Computed properties of CsLaO2 (R3m)

The starting structure is a calculated one from the Alexandria database (agm003121449).

VASP relaxed the cell in r2SCAN, with PBE PAW potentials (O, Cs_sv, La), a 520 eV cutoff, Gaussian smearing of 0.02 eV. That geometry also served for the hybrid HSE06 (VASP).

Computing times, on virtual CPUs of a shared Intel Xeon server
Method | k-points | One run
r2SCAN (VASP) | 9×9×9 | 3.3 min on 1 CPU
revTPSS (VASP) | 9×9×9 | 2.7 min on 2 CPUs
HSE06 (VASP) | 5×5×5 | 2.9 min on 8 CPUs
DSH (VASP) | 5×5×5 | 5.1 min on 8 CPUs
HSE06+BSE (VASP) | 7×7×7 | 9.3 min on 16 CPUs
One run is the wall time to compute the 4-atom cell from scratch, at fixed geometry with those k-points, plus any analysis of its bands, orbitals and charges, which differs between methods. One run of DSH (VASP) leaves out the run for its permittivity. The time of a method with +BSE in its name includes its semilocal bands and screening, but not the run whose gap it borrows.

For the thermal conductivity, force constants were fitted to randomly displaced supercells, with k-meshes of their own, for the phonons' Boltzmann equation with three-phonon, four-phonon and isotope scattering. The crystal is perfect, ordered and at its 0 K volume, and conduction and scattering by electrons are left out. With r2SCAN or PBEsol, half of about 90 measured crystals came within a fifth and nine in ten within a factor of 2, not counting the softest and most anharmonic, for which no value is given. Heat that tunnels between modes is added, by Wigner's formula. Where no program gave Born charges under r2SCAN, PBEsol's were used, which in eleven tests changed a value by up to 4%.

Property | Method and value
Band gap (eV) | r2SCAN gives 3.46, HSE06 gives 4.39
Formation energy (eV/atom) | r2SCAN gives −2.831
Volume per atom (Å³) | r2SCAN gives 21.26
Mean lattice thermal conductivity at 300 K (W/(m K)) | r2SCAN gives 4.28

In r2SCAN the gap is nearly direct; the valence edge is mainly O p; the conduction edge is mainly Cs d and La d. The hybrid DSH in the program VASP disagrees on the band gap, giving 5.60 eV. Excitons were added by the Bethe-Salpeter equation (HSE06+BSE, in VASP), on PBEsol bands moved rigidly to the gap of HSE06. The equation's k-mesh and limited bands can put its refractive index 5% off, or 10% near the absorption edge. HSE06's gap is often 1 to 3 eV too narrow in a wide-gap crystal, and about 1 eV in a thin film, which puts the excitons too low by as much, and an index up to 15% too high. In HSE06+BSE, the mean refractive index at 589 nm is 2.10.

At 0 K, r2SCAN finds no imaginary vibration at the zone centre, though the machine-learned potential PET-MAD-S 1.6 finds it unstable against strain.

The crystal is trigonal (R3m). Its primitive cell in POSCAR format:
CsLaO2
1.0
-3.7539 0 0
1.8769 -3.251 0
1.8769 1.0837 6.9689
O Cs La
2 1 1
Direct
0.8764 0.4382 0.3146
0.4368 0.2184 0.6552
0.999 0.9995 0.9985
0.66 0.83 0.49